PdNiCuAl (I-4m2)

PdNiCuAl was derived from PdNiCuGa (I-4m2) by replacing Ga by Al.

The geometry is from r2SCAN (our DFT code, 500 eV cutoff) under symmetry constraints. Values from the hybrid HSE06 (our DFT code) follow a separate relaxation.

Computing times, on virtual CPUs of a shared AMD EPYC server
Method | k-points | One run
r2SCAN (our DFT code) | 13×13×13 | 71 s on 1 CPU
TPSS (VASP) | 13×13×13 | not given
rMS-RPBEl (VASP) | 13×13×13 | not given
HSE06 (our DFT code) | 11×11×11 | 40 s on 8 CPUs
HSE12 (our DFT code) | 11×11×11 | 40 s on 8 CPUs
One run is the wall time to compute the 4-atom cell from scratch, at fixed geometry with those k-points, plus any analysis of its bands, orbitals and charges, which differs between methods.

The properties listed below are for a state with no moment on Ni. The plasma energy is the unscreened one, from the bands' slopes on the Fermi surface, which was sampled on a fine grid of its own, and not on the k-mesh. It is not the plasmon's energy, which is shifted by transitions between bands. Among metals that have been measured, Drude fits to optical data mostly come within 10% of such values for simple and noble metals. They are up to about 40% lower for transition metals and their compounds, and lower still for strongly correlated ones. The mean over directions is a root mean square. The resistivity is only the part that phonons cause in a perfect, ordered crystal, by the Boltzmann equation with harmonic phonons and no thermal expansion. In tests, half of 74 compounds measured 1.1 to 2 times r2SCAN's value, or 1.2 to 2.1 times PBEsol's, in part from their defects. A quarter measured more, carbides often several times as much, and a few about a third less than was computed. The mean over directions is the inverse of the mean conductivity, and is near a polycrystal's value. HSE06 tends to make a metal's bands too wide and its moments too large, so a GGA is often nearer to measurement.

The crystal is tetragonal (I-4m2). Its primitive cell in extended XYZ format, in Å:
4
Lattice="-1.9303 1.9303 3.3499 1.9303 -1.9303 3.3499 1.9303 1.9303 -3.3499" pbc="T T T"
Ni 0 0 0
Cu 1.93 0 1.675
Al 0 1.93 1.675
Pd 0 0 3.35

Formation energy (eV/atom): r2SCAN gives −0.476, HSE06 gives −0.558
Volume per atom (Å³): r2SCAN gives 12.48, HSE06 gives 12.58
Resistivity from phonons at 300 K (mean over directions), in μΩ cm: r2SCAN gives 4.30
Drude plasma energy (mean over directions), in eV: r2SCAN gives 6.54

It has no band gap in r2SCAN. It has none in HSE06 or HSE12 either.

At 0 K, r2SCAN finds no imaginary vibration in a supercell of 500 atoms.